Relaxed structures: PdAuAgIn

Films of PdAuAgIn with (100) faces were cut to different thicknesses. Each has the bulk's composition, and bare surfaces. The in-plane lattice was held at the bulk's, and all atoms relaxed.

The (100) surface of PdAuAgIn (I-4m2), 4.2 Å film, relaxed in r2SCAN:
8
Lattice="7.792 0 0 0 4.2254 0 0 0 15.0788" pbc="T T F"
Ag 2.022 0 6.265
In 5.752 0 6.394
Au 7.673 2.113 6.533
Pd 4.034 2.113 6.783
Pd 0.138 0 8.296
Au 3.777 0 8.546
In 1.856 2.113 8.685
Ag 5.918 2.113 8.814

The (100) surface of PdAuAgIn (I-4m2), 4.2 Å film, relaxed in PBEsol:
8
Lattice="7.8891 0 0 0 4.143 0 0 0 15.0788" pbc="T T F"
Ag 2.032 0 6.343
In 5.839 0 6.422
Au 7.795 2.071 6.538
Pd 4.057 2.071 6.765
Pd 0.113 0 8.313
Au 3.85 0 8.541
In 1.894 2.071 8.657
Ag 5.977 2.071 8.736

The (100) surface of PdAuAgIn (I-4m2), 6.2 Å film, relaxed in r2SCAN:
12
Lattice="7.792 0 0 0 4.2254 0 0 0 17.1577" pbc="T T F"
In 5.814 0 6.322
Ag 1.939 0 6.409
Au 7.728 2.113 6.539
Pd 3.941 2.113 6.649
Pd 0.074 0 8.579
Au 3.907 0 8.579
In 1.946 2.113 8.579
Ag 5.877 2.113 8.579
Pd 3.941 2.113 10.509
Au 7.728 2.113 10.619
Ag 1.939 0 10.748
In 5.814 0 10.836

The (100) surface of PdAuAgIn (I-4m2), 6.2 Å film, relaxed in PBEsol:
12
Lattice="7.8891 0 0 0 4.143 0 0 0 17.1577" pbc="T T F"
In 5.892 0 6.384
Ag 1.961 0 6.451
Au 7.838 2.071 6.584
Pd 3.985 2.071 6.672
Pd 0.059 0 8.579
Au 3.948 0 8.579
In 1.976 2.071 8.579
Ag 5.942 2.071 8.579
Pd 3.985 2.071 10.485
Au 7.838 2.071 10.573
Ag 1.961 0 10.707
In 5.892 0 10.773

The (100) surface of PdAuAgIn (I-4m2), 8.3 Å film, relaxed in r2SCAN:
16
Lattice="7.792 0 0 0 4.2254 0 0 0 19.2366" pbc="T T F"
In 5.802 0 6.292
Ag 1.934 0 6.421
Au 7.674 2.113 6.533
Pd 4.015 2.113 6.618
In 1.948 2.113 8.474
Au 3.956 0 8.564
Pd 7.766 0 8.583
Ag 5.866 2.113 8.676
Ag 1.97 0 10.56
Au 0.06 2.113 10.673
Pd 3.87 2.113 10.654
In 5.844 0 10.763
Pd 0.119 0 12.618
Au 3.778 0 12.703
Ag 5.83 2.113 12.815
In 1.906 2.113 12.944

The (100) surface of PdAuAgIn (I-4m2), 8.3 Å film, relaxed in PBEsol:
16
Lattice="7.8891 0 0 0 4.143 0 0 0 19.2366" pbc="T T F"
In 5.879 0 6.378
Ag 1.958 0 6.474
Au 7.794 2.071 6.594
Pd 4.039 2.071 6.663
In 1.976 2.071 8.506
Au 3.986 0 8.589
Pd 7.878 0 8.611
Ag 5.935 2.071 8.661
Ag 1.991 0 10.575
Au 0.042 2.071 10.647
Pd 3.933 2.071 10.625
In 5.92 0 10.73
Pd 0.094 0 12.574
Au 3.85 0 12.642
Ag 5.902 2.071 12.763
In 1.935 2.071 12.858

The (100) surface of PdAuAgIn (I-4m2), 10.4 Å film, relaxed in r2SCAN:
20
Lattice="7.792 0 0 0 4.2254 0 0 0 21.3154" pbc="T T F"
In 5.783 0 6.235
Ag 1.931 0 6.391
Au 7.627 2.113 6.512
Pd 4.028 2.113 6.626
Pd 0.026 0 8.53
In 1.944 2.113 8.454
Au 3.921 0 8.555
Ag 5.869 2.113 8.678
Ag 1.959 0 10.658
In 5.887 0 10.658
Au 0.099 2.113 10.658
Pd 3.82 2.113 10.658
Ag 5.869 2.113 12.638
Pd 0.026 0 12.785
Au 3.921 0 12.76
In 1.944 2.113 12.861
Pd 4.028 2.113 14.689
Au 7.627 2.113 14.804
Ag 1.931 0 14.925
In 5.783 0 15.08

The (100) surface of PdAuAgIn (I-4m2), 10.4 Å film, relaxed in PBEsol:
20
Lattice="7.8891 0 0 0 4.143 0 0 0 21.3154" pbc="T T F"
In 5.862 0 6.342
Ag 1.957 0 6.477
Au 7.756 2.071 6.59
Pd 4.051 2.071 6.694
In 1.971 2.071 8.513
Pd 0.025 0 8.584
Au 3.959 0 8.607
Ag 5.941 2.071 8.677
Ag 1.98 0 10.658
In 5.951 0 10.658
Au 0.071 2.071 10.658
Pd 3.901 2.071 10.658
Ag 5.941 2.071 12.639
Pd 0.025 0 12.732
Au 3.959 0 12.708
In 1.971 2.071 12.802
Pd 4.051 2.071 14.621
Au 7.756 2.071 14.726
Ag 1.957 0 14.839
In 5.862 0 14.973
